Relaxed structures: MnFePd2Ni4

Biaxial strain was applied to MnFePd2Ni4 in the (001) plane. Positive strain is tensile. The atoms and the rest of the lattice relaxed, so that the only stress is the imposed one.

MnFePd2Ni4 (P4/mmm), -0.5% biaxial strain in the (001) plane, spin-polarized, relaxed in PBEsol (Quantum ESPRESSO):
{"group": "P4/mmm", "cell": {"a": 3.623, "c": 7.249}, "sites": [["Fe", "1a", 0, 0, 0], ["Mn", "1b", 0, 0, 0.5], ["Ni", "4i", 0, 0.5, 0.246], ["Pd", "1c", 0.5, 0.5, 0], ["Pd", "1d", 0.5, 0.5, 0.5]]}

MnFePd2Ni4 (P4/mmm), +0.5% biaxial strain in the (001) plane, spin-polarized, relaxed in PBEsol (Quantum ESPRESSO):
{"group": "P4/mmm", "cell": {"a": 3.66, "c": 7.166}, "sites": [["Fe", "1a", 0, 0, 0], ["Mn", "1b", 0, 0, 0.5], ["Ni", "4i", 0, 0.5, 0.2459], ["Pd", "1c", 0.5, 0.5, 0], ["Pd", "1d", 0.5, 0.5, 0.5]]}

MnFePd2Ni4 (P4/mmm), +1% biaxial strain in the (001) plane, spin-polarized, relaxed in PBEsol (Quantum ESPRESSO):
{"group": "P4/mmm", "cell": {"a": 3.678, "c": 7.123}, "sites": [["Fe", "1a", 0, 0, 0], ["Mn", "1b", 0, 0, 0.5], ["Ni", "4i", 0, 0.5, 0.2458], ["Pd", "1c", 0.5, 0.5, 0], ["Pd", "1d", 0.5, 0.5, 0.5]]}

MnFePd2Ni4 (P4/mmm), +1% biaxial strain in the (001) plane, other dimensions held, spin-polarized, relaxed in PBEsol (Quantum ESPRESSO):
{"group": "P4/mmm", "cell": {"a": 3.678, "c": 7.206}, "sites": [["Fe", "1a", 0, 0, 0], ["Mn", "1b", 0, 0, 0.5], ["Ni", "4i", 0, 0.5, 0.2457], ["Pd", "1c", 0.5, 0.5, 0], ["Pd", "1d", 0.5, 0.5, 0.5]]}
